Relaxed structures: Cs2TeCl6

Films of Cs2TeCl6 with (111) faces were cut to different thicknesses. Each has the bulk's composition, and bare surfaces. The in-plane lattice was held at the bulk's, and all atoms relaxed.

Cs2TeCl6 (Fm-3m), relaxed in r2SCAN+SOC:
{"group": "Fm-3m", "cell": {"a": 10.573}, "sites": [["Cl", "24e", 0, 0, 0.242], ["Cs", "8c", 0.25, 0.25, 0.25], ["Te", "4a", 0, 0, 0]]}

The (111) surface of Cs2TeCl6 (Fm-3m), 6.0 Å film, relaxed in r2SCAN:
9
Lattice="7.4767 0 0 -3.7384 6.475 0 0 0 16.0138" pbc="T T F"
Cl 3.738 0.055 6.547
Cl 1.917 3.21 6.547
Cl 5.56 3.21 6.547
Cs 0 0 6.631
Te 3.738 2.158 8.007
Cs 0 4.317 9.383
Cl 1.917 1.107 9.467
Cl 5.56 1.107 9.467
Cl 3.738 4.262 9.467

The (111) surface of Cs2TeCl6 (Fm-3m), 12.1 Å film, relaxed in r2SCAN:
18
Lattice="7.4767 0 0 -3.7384 6.475 0 0 0 22.0414" pbc="T T F"
Cl 3.738 0.047 6.501
Cl 1.91 3.214 6.501
Cl 5.567 3.214 6.501
Cs 0 0 6.624
Te 3.738 2.158 7.926
Cl 1.936 1.118 9.437
Cl 5.541 1.118 9.437
Cl 3.738 4.24 9.437
Cs 0 4.317 9.518
Cs 3.738 2.158 12.524
Cl 0 2.235 12.604
Cl -1.802 5.357 12.604
Cl 1.802 5.357 12.604
Te 0 4.317 14.116
Cs 0 0 15.417
Cl -1.828 3.261 15.54
Cl 1.828 3.261 15.54
Cl 0 6.428 15.54

The (111) surface of Cs2TeCl6 (Fm-3m), 18.1 Å film, relaxed in r2SCAN+SOC:
27
Lattice="7.4765 0 0 -3.7382 6.4748 0 0 0 28.0689" pbc="T T F"
Cl 3.738 0.046 6.463
Cl 1.909 3.214 6.463
Cl 5.567 3.214 6.463
Cs 0 0 6.587
Te 3.738 2.158 7.889
Cl 1.936 1.118 9.401
Cl 5.541 1.118 9.401
Cl 3.738 4.24 9.401
Cs 0 4.317 9.472
Cs 3.738 2.158 12.5
Cl 0 2.226 12.558
Cl -1.81 5.362 12.558
Cl 1.81 5.362 12.558
Te 0 4.317 14.034
Cl -1.81 3.271 15.511
Cl 1.81 3.271 15.511
Cl 0 6.407 15.511
Cs 0 0 15.569
Cs 0 4.317 18.597
Cl 1.803 1.041 18.668
Cl 5.674 1.041 18.668
Cl 3.738 4.393 18.668
Te 0 0 20.18
Cs 3.738 2.158 21.482
Cl 0 2.112 21.606
Cl -1.909 5.419 21.606
Cl 1.909 5.419 21.606
